Relaxed structures: SrHgGeSe4

Hydrostatic pressure was applied to SrHgGeSe4. The atoms and the lattice relaxed at each pressure.

SrHgGeSe4 (Ama2), relaxed in r2SCAN (VASP):
{"group": "Ama2", "cell": {"a": 10.953, "b": 10.858, "c": 6.722}, "sites": [["Ge", "4b", 0.25, 0.2816, 0.9842], ["Hg", "4b", 0.25, 0.164, 0.4398], ["Se", "4b", 0.25, 0.0909, 0.8038], ["Se", "4b", 0.25, 0.4344, 0.74], ["Se", "8c", 0.0776, 0.2694, 0.1978], ["Sr", "4a", 0, 0, 0.9992]]}

SrHgGeSe4 (Ama2), relaxed in PBEsol (Quantum ESPRESSO):
{"group": "Ama2", "cell": {"a": 10.837, "b": 10.696, "c": 6.605}, "sites": [["Ge", "4b", 0.25, 0.2803, 0.9855], ["Hg", "4b", 0.25, 0.1587, 0.4366], ["Se", "4b", 0.25, 0.0849, 0.8054], ["Se", "4b", 0.25, 0.4319, 0.7291], ["Se", "8c", 0.0745, 0.2685, 0.2023], ["Sr", "4a", 0, 0, 0.0016]]}

SrHgGeSe4 (Ama2), relaxed in r2SCAN+D3(BJ) (VASP):
{"group": "Ama2", "cell": {"a": 10.836, "b": 10.752, "c": 6.691}, "sites": [["Ge", "4b", 0.25, 0.2823, 0.9844], ["Hg", "4b", 0.25, 0.1665, 0.4406], ["Se", "4b", 0.25, 0.09, 0.8034], ["Se", "4b", 0.25, 0.4354, 0.7383], ["Se", "8c", 0.0755, 0.2711, 0.1976], ["Sr", "4a", 0, 0, 0.0008]]}

SrHgGeSe4 (Ama2), at 1 GPa, relaxed in r2SCAN (VASP):
{"group": "Ama2", "cell": {"a": 10.821, "b": 10.733, "c": 6.687}, "sites": [["Ge", "4b", 0.25, 0.2823, 0.9843], ["Hg", "4b", 0.25, 0.1669, 0.4408], ["Se", "4b", 0.25, 0.0898, 0.8035], ["Se", "4b", 0.25, 0.4355, 0.7382], ["Se", "8c", 0.0753, 0.2713, 0.1974], ["Sr", "4a", 0, 0, 0.0011]]}

SrHgGeSe4 (Ama2), at 1 GPa, relaxed in PBEsol (Quantum ESPRESSO):
{"group": "Ama2", "cell": {"a": 10.712, "b": 10.567, "c": 6.574}, "sites": [["Ge", "4b", 0.25, 0.2808, 0.9857], ["Hg", "4b", 0.25, 0.1618, 0.4378], ["Se", "4b", 0.25, 0.0834, 0.8049], ["Se", "4b", 0.25, 0.4327, 0.7275], ["Se", "8c", 0.0721, 0.2703, 0.2017], ["Sr", "4a", 0, 0, 0.0036]]}

SrHgGeSe4 (Ama2), at 2 GPa, relaxed in r2SCAN (VASP):
{"group": "Ama2", "cell": {"a": 10.711, "b": 10.618, "c": 6.658}, "sites": [["Ge", "4b", 0.25, 0.2827, 0.9844], ["Hg", "4b", 0.25, 0.1694, 0.4417], ["Se", "4b", 0.25, 0.0885, 0.8031], ["Se", "4b", 0.25, 0.4363, 0.7369], ["Se", "8c", 0.0733, 0.2728, 0.1969], ["Sr", "4a", 0, 0, 0.0028]]}

SrHgGeSe4 (Ama2), at 2 GPa, relaxed in PBEsol (Quantum ESPRESSO):
{"group": "Ama2", "cell": {"a": 10.606, "b": 10.447, "c": 6.548}, "sites": [["Ge", "4b", 0.25, 0.2811, 0.9859], ["Hg", "4b", 0.25, 0.165, 0.4389], ["Se", "4b", 0.25, 0.082, 0.8042], ["Se", "4b", 0.25, 0.4335, 0.7264], ["Se", "8c", 0.0699, 0.2719, 0.2009], ["Sr", "4a", 0, 0, 0.0055]]}

SrHgGeSe4 (Ama2), at 3 GPa, relaxed in r2SCAN (VASP):
{"group": "Ama2", "cell": {"a": 10.617, "b": 10.512, "c": 6.632}, "sites": [["Ge", "4b", 0.25, 0.2828, 0.9846], ["Hg", "4b", 0.25, 0.1718, 0.4425], ["Se", "4b", 0.25, 0.0872, 0.8026], ["Se", "4b", 0.25, 0.437, 0.7359], ["Se", "8c", 0.0716, 0.2742, 0.1964], ["Sr", "4a", 0, 0, 0.0044]]}

SrHgGeSe4 (Ama2), at 3 GPa, relaxed in PBEsol (Quantum ESPRESSO):
{"group": "Ama2", "cell": {"a": 10.512, "b": 10.335, "c": 6.528}, "sites": [["Ge", "4b", 0.25, 0.2814, 0.9861], ["Hg", "4b", 0.25, 0.1687, 0.4402], ["Se", "4b", 0.25, 0.0807, 0.8034], ["Se", "4b", 0.25, 0.4346, 0.7259], ["Se", "8c", 0.068, 0.2736, 0.2], ["Sr", "4a", 0, 0, 0.0072]]}

SrHgGeSe4 (Ama2), at 3 GPa, relaxed in r2SCAN+D3(BJ) (VASP):
{"group": "Ama2", "cell": {"a": 10.529, "b": 10.412, "c": 6.611}, "sites": [["Ge", "4b", 0.25, 0.283, 0.9847], ["Hg", "4b", 0.25, 0.1746, 0.4434], ["Se", "4b", 0.25, 0.086, 0.8019], ["Se", "4b", 0.25, 0.4381, 0.7352], ["Se", "8c", 0.0698, 0.2756, 0.1958], ["Sr", "4a", 0, 0, 0.006]]}
